Computed properties of HfTaNb2W4 (C2/m)

This crystal was derived from TiTaNb2W4 (C2/m; itself made from TaW by substitution) by replacing Ti by Hf.

How was it computed?
VASP relaxed the cell in r2SCAN, with PBE PAW potentials (Nb_sv, Hf_pv, Ta_pv, W_sv), a 450 eV cutoff, Gaussian smearing of 0.1 eV. That geometry also served for RPA@r2SCAN (VASP). A copy was also relaxed with PBEsol (Quantum ESPRESSO) and the machine-learned potential PET-OMat-S.

Computing times, on virtual CPUs of a shared Intel Xeon server
Method | k-points | One run
r2SCAN (VASP) | 8×8×7 | not given
r2SCAN (GPAW) | 8×8×7 | 10 min on 8 CPUs
PBEsol (Quantum ESPRESSO) | 8×8×7 | not given
rMS-RPBEl (VASP) | 8×8×7 | not given
RPA@r2SCAN (VASP) | n/a | not given
PET-OMat-S | n/a | under 1 s on 1 CPU
One run is the wall time to compute the 8-atom cell from scratch, at fixed geometry with those k-points, plus any analysis of its bands, orbitals and charges, which differs between methods. The RPA's time for a cell covers about twenty starts of its program, on the primitive cell and several k-meshes, which count as one run.

The RPA's numerical error is about 5 meV per atom in a crystal with a clear gap and 15 in one without, or at times three times that, so it doesn't resolve smaller differences. The density of states is a broadened average over interpolated bands, and can be 20% or more from the value at the Fermi level itself.

Where are the atoms?
The crystal is monoclinic (C2/m). Its primitive cell in fractional coordinates:
a, b, c = 5.358, 5.358, 5.69 Å; α, β, γ = 100.34°, 100.34°, 116.74°
Hf 0.5 0.5 0.5
Nb 0 0 0
Nb 0 0 0.5
Ta 0.5 0.5 0
W 0.499 0.0058 0.7513
W 0.0058 0.499 0.7513
W 0.501 0.9942 0.2487
W 0.9942 0.501 0.2487

What does the calculation predict?
Property | r2SCAN | PBEsol | RPA@r2SCAN | PET-OMat-S
Formation energy (eV/atom) | 0.029 | 0.015 | 0.046 | 0.029
Volume per atom (Å³) | 17.14 | 16.73 | n/a | 17.39
Bulk modulus (GPa) | n/a | n/a | n/a | 213
Density of states at E_F (states/eV per atom) | 0.92 | 0.94 | n/a | n/a

It has no band gap in r2SCAN.

What is known of its stability?
At 0 K, PET-OMat-S finds no imaginary vibration in a supercell of 64 atoms. In r2SCAN it is unstable against its elements.